Cd2MnS2Se (P3m1)

This crystal was built from Cd2ZnS2Se (P3m1; itself made from CdS by substitution) by replacing Zn by Mn.

PBE: plane-wave DFT (VASP), gave the structure
SevenNet-l3i5: machine-learned potential, relaxed for itself

Computing times, on virtual CPUs of a shared server
Method | k-points | One run
PBE (VASP) | 7×7×3 | 5.2 min on 1 CPU
SevenNet-l3i5 | n/a | under 1 s on 1 CPU
One run is the wall time to compute the 6-atom cell from scratch, at fixed geometry with those k-points, plus any analysis of its bands, orbitals and charges, which differs between methods.

The formation energy's elemental references include antiferromagnetic fcc Mn and the S8 molecule. Bulk Cd2MnS2Se was computed with parallel spins. At its relaxed geometry under PBE, the lower of two antiparallel starts ends about 90 meV per magnetic atom lower, so the moment, gap and stability given are not the ground state's.

The crystal is trigonal (P3m1). Its primitive cell in JSON:
{"lattice_angstrom": [[0.0, 3.6244, -2.0926], [0.0, -3.6244, -2.0926], [-10.2407, 0.0, 0.0]], "species": ["S", "S", "Mn", "Se", "Cd", "Cd"], "fractional": [[0.0, 0.0, 0.2556], [0.6667, 0.3333, 0.5927], [0.3333, 0.6667, 0.6535], [0.3333, 0.6667, 0.9013], [0.0, 0.0, 0.0058], [0.6667, 0.3333, 0.3411]]}

Mn has 3 S at 2.50 and 1 Se at 2.54 Å.

At 0 K, SevenNet-l3i5 finds no imaginary vibration in a supercell of 24 atoms.

Property | PBE | SevenNet-l3i5
Band gap (eV) | 0.36 | n/a
Formation energy (eV/atom) | −0.566 | −0.584
Spin moment per atom (μB) | 0.83 | n/a
Volume per atom (Å³) | 25.89 | 26.07
Bulk modulus (GPa) | n/a | 53
Harmonic-mean electron mass (m_e) | 0.082 | n/a
Harmonic-mean hole mass (m_e) | 0.23 | n/a

In PBE the valence edge is mainly Mn d and S p; the conduction edge is mainly Cd s and S s.